Relaxed structures: Cr3Si

In Cr3Si, one Cr atom in 24 was replaced by Ti or V. All runs used one cell of 32 atoms, in which the atoms and the lattice relaxed.

Ti substituting for Cr in Cr3Si (Pm-3n), 1 in 24, relaxed in PBEsol (VASP):
{"group": "I-4m2", "cell": {"a": 8.965, "c": 8.954}, "sites": [["Cr", "2b", 0, 0, 0.5], ["Cr", "2c", 0, 0.5, 0.25], ["Cr", "2d", 0, 0.5, 0.75], ["Cr", "4e", 0, 0, 0.2542], ["Cr", "4f", 0, 0.5, 0.501], ["Cr", "16j", 0.1254, 0.2495, 0.3757], ["Cr", "16j", 0.1256, 0.251, 0.8745], ["Si", "8i", 0, 0.2505, 0.625], ["Si", "8i", 0, 0.2533, 0.1267], ["Ti", "2a", 0, 0, 0]]}

V substituting for Cr in Cr3Si (Pm-3n), 1 in 24, relaxed in PBEsol (VASP):
{"group": "I-4m2", "cell": {"a": 8.943, "c": 8.939}, "sites": [["Cr", "2b", 0, 0, 0.5], ["Cr", "2c", 0, 0.5, 0.25], ["Cr", "2d", 0, 0.5, 0.75], ["Cr", "4e", 0, 0, 0.2514], ["Cr", "4f", 0, 0.5, 0.5004], ["Cr", "16j", 0.1252, 0.2498, 0.3754], ["Cr", "16j", 0.1253, 0.2502, 0.875], ["Si", "8i", 0, 0.2502, 0.6252], ["Si", "8i", 0, 0.2514, 0.1259], ["V", "2a", 0, 0, 0]]}
